Relaxed structures: SO3

The amount of Pt in SO3 was varied, by putting it in place of one S atom in cells of 64, 32 and 16 atoms. In each cell the atoms and the lattice relaxed.

SO3 (P21/c), relaxed in HSE06+D3 (VASP):
{"group": "P2_1/c", "cell": {"a": 6.157, "b": 4.078, "c": 9.094, "beta": 109.11}, "sites": [["O", "4e", 0.0038, 0.7301, 0.1721], ["O", "4e", 0.2759, 0.6807, 0.9338], ["O", "4e", 0.2903, 0.1378, 0.2048], ["S", "4e", 0.1746, 0.5209, 0.7926]]}

Pt substituting for S in SO3 (P21/c), 12.5% Pt, spin-polarized, relaxed in HSE06+D3 (VASP):
32
Lattice="6.4459 4.1101 0.1625 6.5089 -4.1976 0.0454 -3.3257 -0.0989 -8.504" pbc="T T T"
O 1.251 -2.799 -7.923
O 1.195 1.258 -7.858
O 2.662 -1.151 -6.96
O 2.551 2.973 -6.922
O 4.316 -3.717 -6.773
S 1.465 -2.189 -6.689
O 4.287 0.548 -6.638
S 1.371 1.903 -6.638
O 0.485 -1.564 -5.924
S 3.308 -0.119 -5.904
O 6.886 -1.68 -5.839
S 9.767 -0.215 -5.846
O 2.09 0.887 -5.611
O 8.6 0.86 -5.537
O 3.505 -0.783 -4.696
O 9.95 -0.853 -4.624
O 6.153 0.584 -3.744
O 5.833 -3.527 -3.544
O 7.472 -1.134 -2.769
O 0.948 -0.851 -2.815
S 6.26 -0.046 -2.5
O 2.624 1.433 -2.452
S -0.255 -0.009 -2.437
O 5.198 -0.748 -1.91
S 8.12 -2.106 -1.702
O 9.491 0.657 -1.592
Pt 8.469 2.052 -1.473
O 6.928 -3.099 -1.378
O 6.87 0.834 -1.433
O 5.307 3.432 -1.419
O 2.688 -0.682 -0.812
O 8.334 -1.437 -0.491

Pt substituting for S in SO3 (P21/c), 12.5% Pt, spin-polarized, relaxed in rVV10 (our DFT code):
32
Lattice="6.3576 4.1467 0.1649 6.4039 -4.2094 0.0281 -3.2695 -0.1288 -8.3218" pbc="T T T"
O 1.148 1.229 -7.773
O 7.526 1.225 -7.625
O 2.642 -1.192 -6.902
O 2.594 2.981 -6.857
O 4.357 -3.697 -6.612
S 1.395 -2.247 -6.551
O 4.306 0.551 -6.518
S 1.33 1.912 -6.535
O 0.401 -1.567 -5.784
O 6.729 -1.623 -5.751
S 3.308 -0.152 -5.774
S 9.706 -0.23 -5.697
O 2.036 0.873 -5.426
O 8.468 0.845 -5.312
O 3.512 -0.857 -4.548
O 3.492 3.268 -4.503
O 5.978 0.647 -3.703
O 5.683 -3.441 -3.548
O 0.942 -0.822 -2.871
O 7.402 -1.117 -2.78
S -0.294 0.017 -2.425
S 6.105 -0.033 -2.448
O 2.688 1.412 -2.389
O 5.04 -0.803 -1.858
O 9.403 0.695 -1.706
S 8.063 -2.098 -1.647
Pt 8.36 2.087 -1.439
O 5.163 3.433 -1.413
O 6.809 -3.103 -1.282
O 6.7 0.839 -1.31
O 2.596 -0.695 -0.658
O 8.283 -1.397 -0.414

Pt substituting for S in SO3 (P21/c), 12.5% Pt, spin-polarized, relaxed in r2SCAN+D3(BJ) (our DFT code):
32
Lattice="6.3678 4.0805 0.1457 6.4207 -4.1513 0.009 -3.251 -0.1239 -8.3381" pbc="T T T"
O 1.227 -2.849 -7.816
O 1.193 1.202 -7.766
O 2.667 -1.169 -6.891
O 2.589 2.931 -6.848
O 4.332 -3.646 -6.64
S 1.444 -2.198 -6.584
O 4.299 0.548 -6.521
S 1.37 1.876 -6.545
O 6.794 -1.62 -5.791
O 0.459 -1.535 -5.829
S 9.702 -0.226 -5.751
S 3.311 -0.145 -5.793
O 2.07 0.859 -5.473
O 8.496 0.83 -5.402
O 3.505 -0.84 -4.584
O 3.466 3.238 -4.546
O 6.03 0.618 -3.728
O 5.716 -3.416 -3.538
O 7.406 -1.113 -2.79
O 0.938 -0.824 -2.84
S 6.156 -0.041 -2.484
S -0.272 0.007 -2.409
O 2.653 1.389 -2.404
O 5.1 -0.784 -1.893
S 8.058 -2.077 -1.689
O 9.413 0.67 -1.693
Pt 8.382 2.047 -1.482
O 6.757 0.828 -1.384
O 5.213 3.376 -1.415
O 6.84 -3.065 -1.336
O 2.638 -0.677 -0.743
O 8.279 -1.386 -0.474
